Relaxed structures: YbBO3

One point defect at a time was put into YbBO3: B vacancy; Yb vacancy. The perfect cell has 40 atoms. Its lattice was held, and the atoms relaxed.

A neutral B vacancy in YbBO3 (R-3c), 40-atom cell, spin-polarized, relaxed in r2SCAN (VASP):
{"group": "R3", "cell": {"a": 9.805, "c": 16.093}, "sites": [["B", "3a", 0, 0, 0.2622], ["B", "9b", 0.1585, 0.8252, 0.0824], ["B", "9b", 0.1627, 0.8286, 0.5796], ["O", "9b", 0.0211, 0.1506, 0.2589], ["O", "9b", 0.0222, 0.8349, 0.0832], ["O", "9b", 0.0236, 0.6878, 0.585], ["O", "9b", 0.0309, 0.1928, 0.5761], ["O", "9b", 0.0363, 0.3381, 0.0847], ["O", "9b", 0.0593, 0.8835, 0.7394], ["O", "9b", 0.1503, 0.6811, 0.0825], ["O", "9b", 0.1678, 0.4732, 0.5797], ["Yb", "3a", 0, 0, 0.4904], ["Yb", "3a", 0, 0, 0.996], ["Yb", "9b", 0.1695, 0.3545, 0.8414], ["Yb", "9b", 0.1785, 0.3665, 0.339]]}

A neutral B vacancy in YbBO3 (R-3c), 40-atom cell, spin-polarized, relaxed in PBEsol (VASP):
{"group": "R3", "cell": {"a": 9.798, "c": 16.04}, "sites": [["B", "3a", 0, 0, 0.2603], ["B", "9b", 0.0019, 0.5092, 0.2462], ["B", "9b", 0.1532, 0.8193, 0.0822], ["O", "9b", 0.0006, 0.6489, 0.252], ["O", "9b", 0.016, 0.1488, 0.2576], ["O", "9b", 0.0176, 0.8314, 0.0829], ["O", "9b", 0.0326, 0.1905, 0.5734], ["O", "9b", 0.0429, 0.3407, 0.0854], ["O", "9b", 0.0699, 0.8987, 0.7365], ["O", "9b", 0.1417, 0.6734, 0.082], ["O", "9b", 0.171, 0.4714, 0.5806], ["Yb", "3a", 0, 0, 0.4854], ["Yb", "3a", 0, 0, 0.9973], ["Yb", "9b", 0.1632, 0.3458, 0.8388], ["Yb", "9b", 0.1836, 0.3834, 0.343]]}

A neutral Yb vacancy in YbBO3 (R-3c), 40-atom cell, spin-polarized, relaxed in r2SCAN (VASP):
{"group": "R-3", "cell": {"a": 9.805, "c": 16.093}, "sites": [["B", "6c", 0, 0, 0.2497], ["B", "18f", 0.0021, 0.4985, 0.7496], ["O", "18f", 0.0005, 0.141, 0.249], ["O", "18f", 0.0013, 0.3587, 0.7506], ["O", "18f", 0.0263, 0.8367, 0.0847], ["O", "18f", 0.0291, 0.2024, 0.5906], ["Yb", "3a", 0, 0, 0], ["Yb", "9d", 0, 0.5, 0.5], ["Yb", "9e", 0, 0.5, 0]]}

A neutral Yb vacancy in YbBO3 (R-3c), 40-atom cell, spin-polarized, relaxed in PBEsol (VASP):
{"group": "R-3", "cell": {"a": 9.798, "c": 16.04}, "sites": [["B", "6c", 0, 0, 0.2496], ["B", "18f", 0.0022, 0.499, 0.7493], ["O", "18f", 0.0007, 0.1416, 0.2488], ["O", "18f", 0.0017, 0.3585, 0.7505], ["O", "18f", 0.0256, 0.8371, 0.0849], ["O", "18f", 0.0289, 0.2023, 0.5912], ["Yb", "3a", 0, 0, 0], ["Yb", "9d", 0, 0.5, 0.5], ["Yb", "9e", 0, 0.5, 0]]}
